Crystal record: ScIn3Ti2Zn2N2 (Fmmm)

ScIn3Ti2Zn2N2 was built from Sc2TiZnN (P4/mmm) by replacing 75% of the Sc by In in an ordered pattern.

We optimised the atoms and lattice with plane-wave r2SCAN in VASP, keeping the symmetry. For comparison we relaxed it with PBEsol (VASP) and the machine-learned potential PET-OMat-S.

Computing times, on virtual CPUs of a shared Intel Xeon server
Method | k-points | One run
r2SCAN (VASP) | 7×7×7 | 4.1 min on 16 CPUs
PBEsol (VASP) | 7×7×7 | 2.5 min on 4 CPUs
PET-OMat-S | n/a | under 1 s on 1 CPU
One run is the wall time to compute the 10-atom cell from scratch, at fixed geometry with those k-points, plus any analysis of its bands, orbitals and charges, which differs between methods.

A machine-learned potential finds that this structure, once disturbed, distorts and gains at least 211 meV per atom. The density of states is a broadened average over interpolated bands, and can be 20% or more from the value at the Fermi level itself.

Property | r2SCAN | PBEsol | PET-OMat-S
Formation energy (eV/atom) | −0.253 | −0.245 | −0.198
Volume per atom (Å³) | 17.05 | 16.69 | 17.74
Density of states within 0.4 eV of E_F (states/eV per atom) | 0.61 | 0.65 | n/a

It has no band gap in r2SCAN, and the states at the Fermi level are mainly Ti d. BEEF-vdW in the program VASP has no result, as it relaxes the crystal to another structure.

At 0 K, PET-OMat-S finds it unstable, with imaginary vibration at the zone centre (down to 148i cm⁻¹).

The crystal is orthorhombic, Fmmm (No. 69), with a = 7.954 Å, b = 8.926 Å, c = 9.605 Å. Its sites are N 8h (0, 0.259, 0); In 8c (0, 1/4, 1/4), 4a (0, 0, 0); Sc 4b (0, 0, 1/2); Ti 8e (1/4, 1/4, 0); Zn 8d (1/4, 0, 1/4).